Ta3TiCN3 (Pm)

Ta3TiCN3 was modelled from Ta3WCN3 (Pm; itself made from TaN by substitution) by replacing W by Ti.

The geometry is from PBEsol (420 eV cutoff) under symmetry constraints. Values from the machine-learned potential PET-OMAD-S follow a separate relaxation.

Computing times, on virtual CPUs of a shared AMD EPYC server
Method | k-points | One run
PBEsol | 8×13×7 | 92 s on 1 CPU
r2SCAN | 8×13×7 | 2.4 min on 1 CPU
HSE06 | 7×11×6 | 2 min on 4 CPUs
PET-OMAD-S | n/a | under 1 s on 1 CPU
PBEsol+DMFT (w2dynamics) | 12×8×6 | not given
One run is the wall time to compute the 8-atom cell from scratch, at fixed geometry with those k-points, plus any analysis of its bands, orbitals and charges, which differs between methods. DMFT's k-points and times are for primitive cells, which can have fewer atoms, and one run covers its bands and all the iterations of its loop.

The formation energy's elemental references include diamond-cubic C. The resistivity is only the part that phonons cause in a perfect, ordered crystal, by the Boltzmann equation with harmonic phonons and no thermal expansion. In tests, half of 74 compounds measured 1.1 to 2 times r2SCAN's value, or 1.2 to 2.1 times PBEsol's, in part from their defects. A quarter measured more, carbides often several times as much, and a few about a third less than was computed. Spin-orbit coupling is left out, and can matter with Ta: in tests with Ta, W, Re, Ir and Pt, leaving it out put the resistivity 4 to 36% low. The mean over directions is the inverse of the mean conductivity, and is near a polycrystal's value.

The crystal is monoclinic (Pm). Its primitive cell in extended XYZ format, in Å:
8
Lattice="5.0889 0 -0.0052 0 2.9395 0 -0.006 0 5.6373" pbc="T T T"
C 0.836 1.47 2.809
N 3.38 0 0.014
N 3.394 0 2.805
N 0.859 1.47 5.634
Ta 0 0 4.22
Ta 2.53 1.47 4.222
Ta 2.52 1.47 1.415
Ti 0.027 0 1.415

At 0 K, PBEsol finds no imaginary vibration in a supercell of 128 atoms.

Property | PBEsol | PET-OMAD-S
Formation energy (eV/atom) | −1.114 | −1.170
Volume per atom (Å³) | 10.54 | 10.53
Resistivity from phonons at 300 K (mean over directions), in μΩ cm | 32.1 | n/a
Bulk modulus (GPa) | 320 | 284

It has no band gap in PBEsol, and the states at the Fermi level are mainly Ta d and Ti d. It has none in HSE06 either. r2SCAN in a DFT program disagrees on the resistivity from phonons at 300 K (mean over directions), giving 48.1 μΩ cm. Dynamical mean-field theory (PBEsol+DMFT in w2dynamics; U = 4.6 eV and J = 0.57 eV on Ti d; a static U of 6 eV on N p) describes the paramagnet at 600 K. Such results depend on U and J, and some true Mott insulators stay metals. The paramagnet is a Fermi liquid. It has a mass enhancement of 1.1 and no large unscreened d moment.